Relaxed structures: CeY3S6

Films of CeY3S6 with (010) faces were cut to different thicknesses. Each has the bulk's composition, and bare surfaces. The in-plane lattice was held at the bulk's, and all atoms relaxed.

CeY3S6 (P21/m), spin-polarized, relaxed in PBEsol:
{"group": "P2_1/m", "cell": {"a": 10.919, "b": 3.921, "c": 11.207, "beta": 108.62}, "sites": [["Ce", "2e", 0.0487, 0.75, 0.194], ["S", "2e", 0.0838, 0.25, 0.4036], ["S", "2e", 0.1169, 0.75, 0.9634], ["S", "2e", 0.1926, 0.25, 0.7504], ["S", "2e", 0.2606, 0.25, 0.227], ["S", "2e", 0.3946, 0.75, 0.5592], ["S", "2e", 0.4814, 0.75, 0.1137], ["Y", "2e", 0.1597, 0.75, 0.5847], ["Y", "2e", 0.3196, 0.25, 0.999], ["Y", "2e", 0.4385, 0.75, 0.3327]]}

CeY3S6 (P21/m), spin-polarized, relaxed in r2SCAN:
{"group": "P2_1/m", "cell": {"a": 11.094, "b": 3.992, "c": 11.364, "beta": 108.52}, "sites": [["Ce", "2e", 0.0494, 0.75, 0.1934], ["S", "2e", 0.0824, 0.25, 0.4064], ["S", "2e", 0.1184, 0.75, 0.9641], ["S", "2e", 0.1943, 0.25, 0.7496], ["S", "2e", 0.2655, 0.25, 0.2287], ["S", "2e", 0.3946, 0.75, 0.5589], ["S", "2e", 0.4783, 0.75, 0.1119], ["Y", "2e", 0.1608, 0.75, 0.5866], ["Y", "2e", 0.32, 0.25, 0.9989], ["Y", "2e", 0.4412, 0.75, 0.333]]}

The (010) surface of CeY3S6 (P21/m), 3.9 Å film, spin-polarized, relaxed in PBEsol:
20
Lattice="11.207 0 0 -3.4864 10.3475 0 0 0 14.9609" pbc="T T F"
S 6.67 7.537 5.572
S -0.704 9.016 5.973
S 3.23 10.222 6.1
S -0.367 1.403 6.336
Y 5.495 5.587 6.74
S 4.019 3.356 6.896
Y -2.302 7.177 6.946
Y 1.536 8.555 7.216
Ce 5.77 9.68 7.231
S 0.04 5.815 7.416
S 7.681 4.532 7.545
Ce 1.95 0.668 7.73
Y 6.184 1.793 7.745
Y 10.023 3.171 8.015
S 3.702 6.992 8.065
Y 2.226 4.76 8.221
S 8.088 8.945 8.625
S 4.491 0.125 8.861
S 8.425 1.331 8.987
S 1.051 2.81 9.389

The (010) surface of CeY3S6 (P21/m), 3.9 Å film, spin-polarized, relaxed in r2SCAN:
20
Lattice="11.3651 0.0053 0 -3.5307 10.5171 0 0 0 14.9609" pbc="T T F"
S 6.762 7.64 5.557
S -0.705 9.148 5.971
S 3.266 10.406 6.078
S -0.354 1.471 6.32
Y 5.594 5.698 6.772
S 4.124 3.448 6.901
Y -2.328 7.289 6.928
Y 1.57 8.72 7.199
Ce 5.88 9.89 7.182
S 0.027 5.883 7.401
S 7.808 4.639 7.56
Ce 1.954 0.633 7.779
Y 6.264 1.802 7.762
Y 10.162 3.233 8.033
S 3.71 7.075 8.06
Y 2.24 4.825 8.189
S 8.188 9.051 8.641
S 4.568 0.116 8.882
S 8.539 1.374 8.99
S 1.072 2.882 9.404

The (010) surface of CeY3S6 (P21/m), 5.9 Å film, spin-polarized, relaxed in PBEsol:
30
Lattice="11.207 0 0 -3.4864 10.3475 0 0 0 16.9218" pbc="T T F"
S 3.525 2.598 5.314
S -0.042 8.867 6.052
S -0.088 5.123 6.313
S 6.607 7.455 6.494
Ce 1.858 0.683 6.596
Y 5.585 1.512 6.597
Y 2.342 4.574 6.582
Y -1.951 7.141 6.618
S 10.393 1.292 6.701
S 3.519 9.728 6.749
S 4.015 0.672 8.461
S 1.821 2.873 8.461
S 6.325 3.172 8.461
Y -0.787 3.35 8.461
S 8.673 5.381 8.461
Y 6.102 5.889 8.461
S 3.311 6.218 8.461
Y 1.796 8.661 8.461
S -2.418 9.109 8.461
Ce 5.937 9.694 8.461
S 10.393 1.292 10.22
S 3.519 9.728 10.172
Ce 1.858 0.683 10.326
Y 5.585 1.512 10.325
Y 2.342 4.574 10.34
Y -1.951 7.141 10.304
S 6.607 7.455 10.428
S -0.088 5.123 10.608
S -0.042 8.867 10.87
S 3.525 2.598 11.608

The (010) surface of CeY3S6 (P21/m), 7.8 Å film, spin-polarized, relaxed in PBEsol:
40
Lattice="11.207 0 0 -3.4864 10.3475 0 0 0 18.8827" pbc="T T F"
S -0.284 8.88 6.103
S 4.559 3.914 6.23
S -0.333 5.239 6.387
S 6.385 7.577 6.447
S 3.355 9.74 6.441
S 10.529 1.334 6.496
Y -2.236 7.185 6.844
Y 5.9 1.731 6.943
Y 2.121 4.679 6.88
Ce 1.85 0.636 7.081
Ce 5.7 9.844 8.039
Y 5.569 5.701 8.099
Y 1.566 8.708 8.078
Y -1.094 3.399 8.246
S 8.163 5.337 8.5
S 7.734 2.123 8.624
S 2.905 6.39 8.586
S 4.229 0.865 8.719
S 1.653 2.912 8.702
S -2.678 9.123 8.698
S 10.399 1.224 10.184
S 6.068 7.435 10.181
S 3.492 9.483 10.164
S 4.816 3.958 10.297
S -0.013 8.225 10.258
S -0.443 5.011 10.382
Y 8.814 6.948 10.636
Ce 2.02 0.503 10.844
Y 6.155 1.64 10.805
Y 2.152 4.647 10.784
Ce 5.871 9.712 11.802
Y 1.821 8.616 11.94
Y 9.957 3.163 12.039
Y 5.599 5.669 12.003
S 4.366 0.607 12.441
S 1.336 2.77 12.436
S -2.808 9.013 12.387
S 8.053 5.109 12.496
S 3.162 6.433 12.653
S 8.005 1.468 12.78
